Computed properties of Au8Sn2SiGeSb4 (C2/m)

This crystal was built from Au4SnGeSb2 (P2/m) by rearranging the Sn and Sb atoms into a pattern of space group Imma, then replacing 50% of the Ge by Si in an ordered pattern.

How was it computed?
The geometry is from PBEsol (our DFT code, 420 eV cutoff) under symmetry constraints. Values from the hybrid HSE06 (our DFT code) follow a separate relaxation.

Computing times, on virtual CPUs of a shared AMD EPYC server
Method | k-points | One run
PBEsol (our DFT code) | 5×5×5 | 2.2 min on 1 CPU
r2SCAN-L (VASP) | 5×5×5 | not given
r2SCAN (our DFT code) | 5×5×5 | 61 s on 2 CPUs
HISS (our DFT code) | 5×5×5 | 73 s on 12 CPUs
HSE06 (our DFT code) | 5×5×5 | 60 s on 16 CPUs
One run is the wall time to compute the 16-atom cell from scratch, at fixed geometry with those k-points, plus any analysis of its bands, orbitals and charges, which differs between methods.

A machine-learned potential finds that this structure, once disturbed, distorts and gains at least 20 meV per atom. PBEsol: This metal's shear constants change too much with the k-mesh or smearing to give. HSE06 tends to make a metal's bands too wide and its moments too large, so a GGA is often nearer to measurement. The density of states is a broadened average over interpolated bands, and can be 20% or more from the value at the Fermi level itself.

Where are the atoms?
The crystal is monoclinic (C2/m). Its primitive cell in extended XYZ format, in Å:
16
Lattice="6.7344 4.0437 0.0238 6.733 -4.0413 0.0217 -4.3075 -0.0024 -6.3042" pbc="T T T"
Si 1.213 -2.022 -3.141
Ge 1.213 2.021 -3.14
Sn 0 0 0
Sn 4.58 0 -3.129
Sb 6.734 0.001 0.023
Sb 3.367 2.022 0.012
Sb 3.366 -2.021 0.011
Sb -2.154 -0.001 -3.152
Au 8.91 0.068 -1.708
Au 2.163 -0.074 -1.75
Au 0.25 -0.068 -4.551
Au 6.997 0.074 -4.508
Au 3.339 -2.022 -4.594
Au 3.416 2.021 -4.645
Au 5.744 -2.021 -1.613
Au 5.821 2.022 -1.665

What does the calculation predict?
Formation energy (eV/atom): PBEsol gives −0.033, HSE06 gives 0.070
Volume per atom (Å³): PBEsol gives 21.40, HSE06 gives 21.85
Bulk modulus (GPa): PBEsol gives 97
Density of states within 0.4 eV of E_F (states/eV per atom): PBEsol gives 0.41, HSE06 gives 0.37

It has no band gap in PBEsol. It has none in HISS or HSE06 either.

What is known of its stability?
At 0 K, PBEsol finds no imaginary vibration at the zone centre, though the machine-learned potential PET-OMAD-S finds it unstable, with imaginary vibration at the zone centre (down to 42i cm⁻¹).